Orthorhombic Ti2BC from first principles

Ti2BC was modelled from TiB (Cmcm) by replacing 50% of the B by C in an ordered pattern.

Method
The geometry is from r2SCAN (our DFT code, 500 eV cutoff) under symmetry constraints. Single-point runs followed with RPA@r2SCAN (VASP). Values from the hybrid HSE06 (our DFT code) and PBEsol (our DFT code) follow a separate relaxation.

Computing times, on virtual CPUs of a shared AMD EPYC server
Method | k-points | One run
r2SCAN (our DFT code) | 12×11×11 | 42 s on 1 CPU
r2SCAN (VASP) | 12×11×11 | not given
PBEsol (our DFT code) | 12×11×11 | 30 s on 1 CPU
r2SCAN+SOC (our DFT code) | 12×11×11 | 78 s on 1 CPU
HSE06 (our DFT code) | 10×9×9 | 50 s on 2 CPUs
RPA@r2SCAN (VASP) | n/a | not given
PBEsol+DMFT (w2dynamics) | 16×16×16 | not given
One run is the wall time to compute the 4-atom cell from scratch, at fixed geometry with those k-points, plus any analysis of its bands, orbitals and charges, which differs between methods. The RPA's time for a cell covers about twenty starts of its program, on the primitive cell and several k-meshes, which count as one run. DMFT's k-points and times are for primitive cells, which can have fewer atoms, and one run covers its bands and all the iterations of its loop.

The formation energy's elemental references include diamond-cubic C. The RPA's numerical error is about 5 meV per atom in a crystal with a clear gap and 15 in one without, or at times three times that, so it doesn't resolve smaller differences. HSE06 tends to make a metal's bands too wide and its moments too large, so a GGA is often nearer to measurement. The density of states is a broadened average over interpolated bands, and can be 20% or more from the value at the Fermi level itself.

Structure
The crystal is orthorhombic (Amm2). Its primitive cell in POSCAR format:
Ti2BC
1.0
0 0 2.9165
-1.6133 -4.1747 0
1.6133 -4.1747 0
C B Ti
1 1 2
Direct
0.25 0.5565 0.5565
0.75 0.4453 0.4453
0.25 0.8533 0.8533
0.75 0.1448 0.1448

Properties
Property | Method and value
Formation energy (eV/atom) | r2SCAN gives −0.802, HSE06 gives −0.820, PBEsol gives −0.806, RPA@r2SCAN gives −0.721
Volume per atom (Å³) | r2SCAN gives 9.82, HSE06 gives 9.67, PBEsol gives 9.63
Bulk modulus (GPa) | HSE06 gives 259, PBEsol gives 250
Density of states at E_F (states/eV per atom) | r2SCAN gives 0.35, HSE06 gives 0.27, PBEsol gives 0.38
Shear modulus (GPa) | HSE06 gives 232, PBEsol gives 215
Debye temperature from elasticity (K) | HSE06 gives 1037, PBEsol gives 998

It has no band gap in r2SCAN, and the states at the Fermi level are mainly Ti d. It has none in HSE06 either. Dynamical mean-field theory (PBEsol+DMFT in w2dynamics; U = 3.7 eV and J = 0.57 eV on Ti d) describes the paramagnet at 600 K. Such results depend on U and J. The paramagnet is a Fermi liquid. It has a mass enhancement of 1.1 and no large unscreened d moment.

Stability
At 0 K, r2SCAN finds no imaginary vibration at the zone centre.